Hexagonal SrNi2Ag3 from first principles

The starting structure is that of SrPd2Ag3 (P6/mmm), with Pd replaced by Ni.

Structure relaxed by PBEsol in the program VASP. Relaxed separately: the machine-learned potential MACE-MPA-0.

Computing times, on virtual CPUs of a shared server
Method | k-points | One run
PBEsol (VASP) | 8×8×9 | 74 s on 1 CPU
r2SCAN (VASP) | 8×8×9 | 3.6 min on 2 CPUs
MACE-MPA-0 | n/a | under 1 s on 1 CPU
One run is the wall time to compute the 6-atom cell from scratch, at fixed geometry with those k-points, plus any analysis of its bands, orbitals and charges, which differs between methods.

A machine-learned potential finds that this structure, once disturbed, distorts and gains at least 10 meV per atom. The density of states is a broadened average over interpolated bands, and can be 20% or more from the value at the Fermi level itself. The orbitals' densities at the program's own Fermi level add up to more than the PBEsol density of states. Two such values in three are over 10% too low, and some by half. The properties listed below are for a state with no moment on Ni. The k-mesh alone can make changes of about 3% in the density of states, so its trend here is hardly resolved.

data_SrNi2Ag3
_symmetry_space_group_name_H-M 'P6/mmm'
_symmetry_Int_Tables_number 191
_cell_length_a 5.452
_cell_length_b 5.452
_cell_length_c 4.181
_cell_angle_alpha 90
_cell_angle_beta 90
_cell_angle_gamma 120
loop_
_atom_site_label
_atom_site_fract_x
_atom_site_fract_y
_atom_site_fract_z
Ni1 0.3333 0.6667 0
Sr1 0 0 0
Ag1 0 0.5 0.5

Property | PBEsol | MACE-MPA-0
Formation energy (eV/atom) | 0.011 | 0.017
Volume per atom (Å³) | 17.94 | 19.42
Bulk modulus (GPa) | n/a | 67
Density of states at E_F (states/eV per atom) | 0.55 | n/a
Highest phonon at Γ (cm⁻¹) | 242 | 191

It has no band gap in PBEsol, and the states at the Fermi level are mainly Ni d.

At 0 K, PBEsol finds no imaginary vibration at the zone centre, though MACE-MPA-0 finds it unstable, with imaginary vibration in a supercell of 48 atoms (down to 53i cm⁻¹).